Relaxed structures: CsSnClI2

In CsSnClI2 at 4 GPa, every Cs atom was replaced by K or Rb. Each began in the structure of CsSnClI2, and the atoms and the lattice relaxed at 4 GPa within its symmetry.

CsSnClI2 (P4/mmm), at 4 GPa, relaxed in PBE (GPAW):
{"group": "P4/mmm", "cell": {"a": 5.973, "c": 5.309}, "sites": [["Cl", "1b", 0, 0, 0.5], ["Cs", "1d", 0.5, 0.5, 0.5], ["I", "2f", 0, 0.5, 0], ["Sn", "1a", 0, 0, 0]]}

KSnClI2 (P4/mmm), at 4 GPa, relaxed in PBE (GPAW):
{"group": "P4/mmm", "cell": {"a": 5.931, "c": 5.234}, "sites": [["Cl", "1b", 0, 0, 0.5], ["I", "2f", 0, 0.5, 0], ["K", "1d", 0.5, 0.5, 0.5], ["Sn", "1a", 0, 0, 0]]}

RbSnClI2 (P4/mmm), at 4 GPa, relaxed in PBE (GPAW):
{"group": "P4/mmm", "cell": {"a": 5.948, "c": 5.263}, "sites": [["Cl", "1b", 0, 0, 0.5], ["I", "2f", 0, 0.5, 0], ["Rb", "1d", 0.5, 0.5, 0.5], ["Sn", "1a", 0, 0, 0]]}
